Computed properties of BaZn2GaGe (I-4m2)

BaZn2GaGe was derived from BaAu2GaGe (I-4m2) by replacing Au by Zn.

Method
PBEsol: plane-wave DFT (our DFT code), gave the structure
PET-MAD-S 1.6: machine-learned potential, relaxed for itself

Computing times, on virtual CPUs of a shared AMD EPYC server
Method | k-points | One run
PBEsol (our DFT code) | 8×8×8 | 31 s on 1 CPU
r2SCAN (our DFT code) | 8×8×8 | 49 s on 1 CPU
MS-PBEl (VASP) | 8×8×8 | not given
HSE06 (our DFT code) | 7×7×7 | 71 s on 4 CPUs
PET-MAD-S 1.6 | n/a | under 1 s on 1 CPU
One run is the wall time to compute the 5-atom cell from scratch, at fixed geometry with those k-points, plus any analysis of its bands, orbitals and charges, which differs between methods.

The plasma energy is the unscreened one, from the bands' slopes on the Fermi surface, which was sampled on a fine grid of its own, and not on the k-mesh. It is not the plasmon's energy, which is shifted by transitions between bands. Among metals that have been measured, Drude fits to optical data mostly come within 10% of such values for simple and noble metals. They are up to about 40% lower for transition metals and their compounds, and lower still for strongly correlated ones. The mean over directions is a root mean square, and can be far from the value in any one direction: here the values in the basal plane and along c differ by a factor of up to 1.6. The resistivity is only the part that phonons cause in a perfect, ordered crystal, by the Boltzmann equation with harmonic phonons and no thermal expansion. In tests, half of 74 compounds measured 1.1 to 2 times r2SCAN's value, or 1.2 to 2.1 times PBEsol's, in part from their defects. A quarter measured more, carbides often several times as much, and a few about a third less than was computed. The mean over directions is the inverse of the mean conductivity, and is near a polycrystal's value.

Structure
The crystal is tetragonal (I-4m2). Its primitive cell in fractional coordinates:
a, b, c = 4.406, 4.406, 6.281 Å; α, β, γ = 110.53°, 110.53°, 90°
Ga 0.25 0.75 0.5
Ge 0.75 0.25 0.5
Ba 0 0 0
Zn 0.618 0.618 0.236
Zn 0.382 0.382 0.764

Properties
Property | Method and value
Formation energy (eV/atom) | PBEsol gives −0.358, PET-MAD-S 1.6 gives −0.390
Volume per atom (Å³) | PBEsol gives 21.17, PET-MAD-S 1.6 gives 21.81
Resistivity from phonons at 300 K (mean over directions), in μΩ cm | PBEsol gives 28.1
Drude plasma energy (mean over directions), in eV | PBEsol gives 5.29

It has no band gap in PBEsol. It has none in HSE06 either.

Stability
At 0 K, PBEsol finds no imaginary vibration in a supercell of 135 atoms, though PET-MAD-S 1.6 finds it unstable, with imaginary vibration in a supercell of 40 atoms (down to 35i cm⁻¹).